Relaxed structures: Ni2GeO4

Biaxial strain was applied to Ni2GeO4 in the (001) plane. Positive strain is tensile. Indices refer to the conventional cell of the ordered crystal (Fd-3m). The atoms and the rest of the lattice relaxed, so that the only stress is the imposed one.

Ni2GeO4 (Fd-3m), -1.6% biaxial strain in the (001) plane, spin-polarized, relaxed in PBEsol (VASP):
{"group": "I4_1/amd", "origin": 2, "cell": {"a": 5.705, "c": 8.335}, "sites": [["Ge", "4a", 0, 0.25, 0.875], ["Ni", "8d", 0, 0, 0.5], ["O", "16h", 0, 0.0007, 0.2541]]}

Ni2GeO4 (Fd-3m), -0.8% biaxial strain in the (001) plane, spin-polarized, relaxed in PBEsol (VASP):
{"group": "I4_1/amd", "origin": 2, "cell": {"a": 5.752, "c": 8.268}, "sites": [["Ge", "4a", 0, 0.25, 0.875], ["Ni", "8d", 0, 0, 0.5], ["O", "16h", 0, 0.0019, 0.2529]]}

Ni2GeO4 (Fd-3m), +0.8% biaxial strain in the (001) plane, spin-polarized, relaxed in PBEsol (VASP):
{"group": "I4_1/amd", "origin": 2, "cell": {"a": 5.844, "c": 8.131}, "sites": [["Ge", "4a", 0, 0.25, 0.875], ["Ni", "8d", 0, 0, 0.5], ["O", "16h", 0, 0.0042, 0.2502]]}

Ni2GeO4 (Fd-3m), +1.6% biaxial strain in the (001) plane, spin-polarized, relaxed in PBEsol (VASP):
{"group": "I4_1/amd", "origin": 2, "cell": {"a": 5.891, "c": 8.063}, "sites": [["Ge", "4a", 0, 0.25, 0.875], ["Ni", "8d", 0, 0, 0.5], ["O", "16h", 0, 0.0052, 0.2489]]}

Ni2GeO4 (Fd-3m), +1.6% biaxial strain in the (001) plane, other dimensions held, spin-polarized, relaxed in PBEsol (VASP):
{"group": "I4_1/amd", "origin": 2, "cell": {"a": 5.891, "c": 8.2}, "sites": [["Ge", "4a", 0, 0.25, 0.875], ["Ni", "8d", 0, 0, 0.5], ["O", "16h", 0, 0.0036, 0.2503]]}
